Relaxed structures: AlBN2

Hydrostatic pressure was applied to AlBN2. The atoms and the lattice relaxed at each pressure.

AlBN2 (Pmm2), unstable to distortion according to a learned potential, relaxed in r2SCAN+D3(BJ) (VASP):
{"group": "Pmm2", "cell": {"a": 2.751, "b": 6.814, "c": 9.928}, "sites": [["Al", "1b", 0, 0.5, 0.5378], ["Al", "1c", 0.5, 0, 0.2262], ["Al", "1c", 0.5, 0, 0.7296], ["Al", "1d", 0.5, 0.5, 0.2571], ["B", "1a", 0, 0, 0.4763], ["B", "1a", 0, 0, 0.9766], ["B", "1b", 0, 0.5, 0.0062], ["B", "1d", 0.5, 0.5, 0.7906], ["N", "1a", 0, 0, 0.3331], ["N", "1a", 0, 0, 0.8339], ["N", "1b", 0, 0.5, 0.1498], ["N", "1b", 0, 0.5, 0.7198], ["N", "1c", 0.5, 0, 0.0472], ["N", "1c", 0.5, 0, 0.548], ["N", "1d", 0.5, 0.5, 0.4329], ["N", "1d", 0.5, 0.5, 0.9351]]}

AlBN2 (Pmm2), unstable to distortion according to a learned potential, relaxed in rev-vdW-DF2 (Quantum ESPRESSO):
{"group": "Pmm2", "cell": {"a": 2.768, "b": 6.806, "c": 10.001}, "sites": [["Al", "1b", 0, 0.5, 0.5366], ["Al", "1c", 0.5, 0, 0.2277], ["Al", "1c", 0.5, 0, 0.7311], ["Al", "1d", 0.5, 0.5, 0.2551], ["B", "1a", 0, 0, 0.478], ["B", "1a", 0, 0, 0.9784], ["B", "1b", 0, 0.5, 0.0041], ["B", "1d", 0.5, 0.5, 0.7892], ["N", "1a", 0, 0, 0.3351], ["N", "1a", 0, 0, 0.836], ["N", "1b", 0, 0.5, 0.1474], ["N", "1b", 0, 0.5, 0.7191], ["N", "1c", 0.5, 0, 0.0483], ["N", "1c", 0.5, 0, 0.549], ["N", "1d", 0.5, 0.5, 0.4312], ["N", "1d", 0.5, 0.5, 0.9335]]}

AlBN2 (Pmm2), unstable to distortion according to a learned potential, relaxed in LDA (SIESTA):
{"group": "Pmm2", "cell": {"a": 2.746, "b": 6.41, "c": 9.923}, "sites": [["Al", "1b", 0, 0.5, 0.5347], ["Al", "1c", 0.5, 0, 0.2285], ["Al", "1c", 0.5, 0, 0.7326], ["Al", "1d", 0.5, 0.5, 0.2547], ["B", "1a", 0, 0, 0.4797], ["B", "1a", 0, 0, 0.9804], ["B", "1b", 0, 0.5, 0.0026], ["B", "1d", 0.5, 0.5, 0.7871], ["N", "1a", 0, 0, 0.3357], ["N", "1a", 0, 0, 0.8368], ["N", "1b", 0, 0.5, 0.1472], ["N", "1b", 0, 0.5, 0.717], ["N", "1c", 0.5, 0, 0.0498], ["N", "1c", 0.5, 0, 0.5506], ["N", "1d", 0.5, 0.5, 0.4301], ["N", "1d", 0.5, 0.5, 0.9324]]}

AlBN2 (Pmm2), at 1 GPa, relaxed in r2SCAN+D3(BJ) (VASP):
{"group": "Pmm2", "cell": {"a": 2.745, "b": 6.626, "c": 9.922}, "sites": [["Al", "1b", 0, 0.5, 0.5381], ["Al", "1c", 0.5, 0, 0.2255], ["Al", "1c", 0.5, 0, 0.7293], ["Al", "1d", 0.5, 0.5, 0.2578], ["B", "1a", 0, 0, 0.4758], ["B", "1a", 0, 0, 0.9762], ["B", "1b", 0, 0.5, 0.0065], ["B", "1d", 0.5, 0.5, 0.791], ["N", "1a", 0, 0, 0.3327], ["N", "1a", 0, 0, 0.8336], ["N", "1b", 0, 0.5, 0.1502], ["N", "1b", 0, 0.5, 0.7202], ["N", "1c", 0.5, 0, 0.0468], ["N", "1c", 0.5, 0, 0.5476], ["N", "1d", 0.5, 0.5, 0.4333], ["N", "1d", 0.5, 0.5, 0.9355]]}

AlBN2 (Pmm2), at 1 GPa, relaxed in rev-vdW-DF2 (Quantum ESPRESSO):
{"group": "Pmm2", "cell": {"a": 2.763, "b": 6.602, "c": 9.995}, "sites": [["Al", "1b", 0, 0.5, 0.5367], ["Al", "1c", 0.5, 0, 0.2272], ["Al", "1c", 0.5, 0, 0.7311], ["Al", "1d", 0.5, 0.5, 0.2556], ["B", "1a", 0, 0, 0.4778], ["B", "1a", 0, 0, 0.9783], ["B", "1b", 0, 0.5, 0.0043], ["B", "1d", 0.5, 0.5, 0.7894], ["N", "1a", 0, 0, 0.335], ["N", "1a", 0, 0, 0.836], ["N", "1b", 0, 0.5, 0.1475], ["N", "1b", 0, 0.5, 0.7192], ["N", "1c", 0.5, 0, 0.0481], ["N", "1c", 0.5, 0, 0.5489], ["N", "1d", 0.5, 0.5, 0.4313], ["N", "1d", 0.5, 0.5, 0.9336]]}

AlBN2 (Pmm2), at 1 GPa, relaxed in LDA (SIESTA):
{"group": "Pmm2", "cell": {"a": 2.741, "b": 6.276, "c": 9.917}, "sites": [["Al", "1b", 0, 0.5, 0.5354], ["Al", "1c", 0.5, 0, 0.2275], ["Al", "1c", 0.5, 0, 0.732], ["Al", "1d", 0.5, 0.5, 0.2557], ["B", "1a", 0, 0, 0.4789], ["B", "1a", 0, 0, 0.9797], ["B", "1b", 0, 0.5, 0.0033], ["B", "1d", 0.5, 0.5, 0.7879], ["N", "1a", 0, 0, 0.335], ["N", "1a", 0, 0, 0.8363], ["N", "1b", 0, 0.5, 0.1478], ["N", "1b", 0, 0.5, 0.7176], ["N", "1c", 0.5, 0, 0.049], ["N", "1c", 0.5, 0, 0.55], ["N", "1d", 0.5, 0.5, 0.4308], ["N", "1d", 0.5, 0.5, 0.9331]]}

AlBN2 (Pmm2), at 2 GPa, relaxed in r2SCAN+D3(BJ) (VASP):
{"group": "Pmm2", "cell": {"a": 2.741, "b": 6.484, "c": 9.917}, "sites": [["Al", "1b", 0, 0.5, 0.5383], ["Al", "1c", 0.5, 0, 0.225], ["Al", "1c", 0.5, 0, 0.7292], ["Al", "1d", 0.5, 0.5, 0.2582], ["B", "1a", 0, 0, 0.4755], ["B", "1a", 0, 0, 0.9761], ["B", "1b", 0, 0.5, 0.0067], ["B", "1d", 0.5, 0.5, 0.7913], ["N", "1a", 0, 0, 0.3325], ["N", "1a", 0, 0, 0.8336], ["N", "1b", 0, 0.5, 0.1503], ["N", "1b", 0, 0.5, 0.7203], ["N", "1c", 0.5, 0, 0.0465], ["N", "1c", 0.5, 0, 0.5475], ["N", "1d", 0.5, 0.5, 0.4334], ["N", "1d", 0.5, 0.5, 0.9356]]}

AlBN2 (Pmm2), at 2 GPa, relaxed in rev-vdW-DF2 (Quantum ESPRESSO):
{"group": "Pmm2", "cell": {"a": 2.758, "b": 6.451, "c": 9.988}, "sites": [["Al", "1b", 0, 0.5, 0.537], ["Al", "1c", 0.5, 0, 0.2266], ["Al", "1c", 0.5, 0, 0.7308], ["Al", "1d", 0.5, 0.5, 0.2562], ["B", "1a", 0, 0, 0.4773], ["B", "1a", 0, 0, 0.978], ["B", "1b", 0, 0.5, 0.0046], ["B", "1d", 0.5, 0.5, 0.7899], ["N", "1a", 0, 0, 0.3346], ["N", "1a", 0, 0, 0.8358], ["N", "1b", 0, 0.5, 0.1478], ["N", "1b", 0, 0.5, 0.7196], ["N", "1c", 0.5, 0, 0.0477], ["N", "1c", 0.5, 0, 0.5486], ["N", "1d", 0.5, 0.5, 0.4317], ["N", "1d", 0.5, 0.5, 0.934]]}

AlBN2 (Pmm2), at 2 GPa, relaxed in LDA (SIESTA):
{"group": "Pmm2", "cell": {"a": 2.736, "b": 6.166, "c": 9.911}, "sites": [["Al", "1b", 0, 0.5, 0.5358], ["Al", "1c", 0.5, 0, 0.2269], ["Al", "1c", 0.5, 0, 0.7316], ["Al", "1d", 0.5, 0.5, 0.2563], ["B", "1a", 0, 0, 0.4784], ["B", "1a", 0, 0, 0.9794], ["B", "1b", 0, 0.5, 0.0036], ["B", "1d", 0.5, 0.5, 0.7883], ["N", "1a", 0, 0, 0.3346], ["N", "1a", 0, 0, 0.836], ["N", "1b", 0, 0.5, 0.1482], ["N", "1b", 0, 0.5, 0.7179], ["N", "1c", 0.5, 0, 0.0486], ["N", "1c", 0.5, 0, 0.5497], ["N", "1d", 0.5, 0.5, 0.4312], ["N", "1d", 0.5, 0.5, 0.9334]]}

AlBN2 (Pmm2), at 4 GPa, relaxed in r2SCAN+D3(BJ) (VASP):
{"group": "Pmm2", "cell": {"a": 2.732, "b": 6.268, "c": 9.906}, "sites": [["Al", "1b", 0, 0.5, 0.5386], ["Al", "1c", 0.5, 0, 0.2241], ["Al", "1c", 0.5, 0, 0.7289], ["Al", "1d", 0.5, 0.5, 0.259], ["B", "1a", 0, 0, 0.4751], ["B", "1a", 0, 0, 0.9757], ["B", "1b", 0, 0.5, 0.007], ["B", "1d", 0.5, 0.5, 0.7918], ["N", "1a", 0, 0, 0.332], ["N", "1a", 0, 0, 0.8334], ["N", "1b", 0, 0.5, 0.1507], ["N", "1b", 0, 0.5, 0.7206], ["N", "1c", 0.5, 0, 0.046], ["N", "1c", 0.5, 0, 0.5472], ["N", "1d", 0.5, 0.5, 0.4338], ["N", "1d", 0.5, 0.5, 0.936]]}

AlBN2 (Pmm2), at 4 GPa, relaxed in rev-vdW-DF2 (Quantum ESPRESSO):
{"group": "Pmm2", "cell": {"a": 2.748, "b": 6.228, "c": 9.977}, "sites": [["Al", "1b", 0, 0.5, 0.5377], ["Al", "1c", 0.5, 0, 0.2254], ["Al", "1c", 0.5, 0, 0.7302], ["Al", "1d", 0.5, 0.5, 0.2573], ["B", "1a", 0, 0, 0.4766], ["B", "1a", 0, 0, 0.9774], ["B", "1b", 0, 0.5, 0.0052], ["B", "1d", 0.5, 0.5, 0.7906], ["N", "1a", 0, 0, 0.3339], ["N", "1a", 0, 0, 0.8354], ["N", "1b", 0, 0.5, 0.1484], ["N", "1b", 0, 0.5, 0.7201], ["N", "1c", 0.5, 0, 0.0469], ["N", "1c", 0.5, 0, 0.5481], ["N", "1d", 0.5, 0.5, 0.4323], ["N", "1d", 0.5, 0.5, 0.9346]]}

AlBN2 (Pmm2), at 4 GPa, relaxed in LDA (SIESTA):
{"group": "Pmm2", "cell": {"a": 2.728, "b": 5.992, "c": 9.901}, "sites": [["Al", "1b", 0, 0.5, 0.5367], ["Al", "1c", 0.5, 0, 0.2254], ["Al", "1c", 0.5, 0, 0.7308], ["Al", "1d", 0.5, 0.5, 0.2577], ["B", "1a", 0, 0, 0.4774], ["B", "1a", 0, 0, 0.9785], ["B", "1b", 0, 0.5, 0.0045], ["B", "1d", 0.5, 0.5, 0.7893], ["N", "1a", 0, 0, 0.3336], ["N", "1a", 0, 0, 0.8353], ["N", "1b", 0, 0.5, 0.1492], ["N", "1b", 0, 0.5, 0.7188], ["N", "1c", 0.5, 0, 0.0475], ["N", "1c", 0.5, 0, 0.5488], ["N", "1d", 0.5, 0.5, 0.4322], ["N", "1d", 0.5, 0.5, 0.9343]]}
